Relaxed structures: Sc

Films of Sc with (10-10) faces were cut to different thicknesses. Each has the bulk's composition, and bare surfaces. The in-plane lattice was held at the bulk's, and all atoms relaxed.

The (10-10) surface of Sc (P63/mmc), 8.6 Å film, relaxed in PBE (VASP):
6
Lattice="3.3209 0 0 0 5.1617 0 0 0 19.7068" pbc="T T F"
Sc 1.66 3.871 6.599
Sc 0 1.29 7.586
Sc 0 3.871 9.325
Sc 1.66 1.29 10.381
Sc 1.66 3.871 12.121
Sc 0 1.29 13.108

The (10-10) surface of Sc (P63/mmc), 11.5 Å film, relaxed in PBE (VASP):
8
Lattice="3.3209 0 0 0 5.1617 0 0 0 22.5811" pbc="T T F"
Sc 1.66 3.871 6.577
Sc 0 1.29 7.583
Sc 0 3.871 9.31
Sc 1.66 1.29 10.326
Sc 1.66 3.871 12.255
Sc 0 1.29 13.271
Sc 0 3.871 14.998
Sc 1.66 1.29 16.004

The (10-10) surface of Sc (P63/mmc), 14.4 Å film, relaxed in PBE (VASP):
10
Lattice="3.3209 0 0 0 5.1617 0 0 0 25.4554" pbc="T T F"
Sc 1.66 3.871 6.588
Sc 0 1.29 7.584
Sc 0 3.871 9.321
Sc 1.66 1.29 10.333
Sc 1.66 3.871 12.251
Sc 0 1.29 13.204
Sc 0 3.871 15.122
Sc 1.66 1.29 16.134
Sc 1.66 3.871 17.871
Sc 0 1.29 18.867

The (10-10) surface of Sc (P63/mmc), 17.2 Å film, relaxed in PBE (VASP):
12
Lattice="3.3209 0 0 0 5.1617 0 0 0 28.3297" pbc="T T F"
Sc 1.66 3.871 6.583
Sc 0 1.29 7.581
Sc 0 3.871 9.32
Sc 1.66 1.29 10.33
Sc 1.66 3.871 12.254
Sc 0 1.29 13.214
Sc 0 3.871 15.115
Sc 1.66 1.29 16.076
Sc 1.66 3.871 18
Sc 0 1.29 19.01
Sc 0 3.871 20.749
Sc 1.66 1.29 21.746
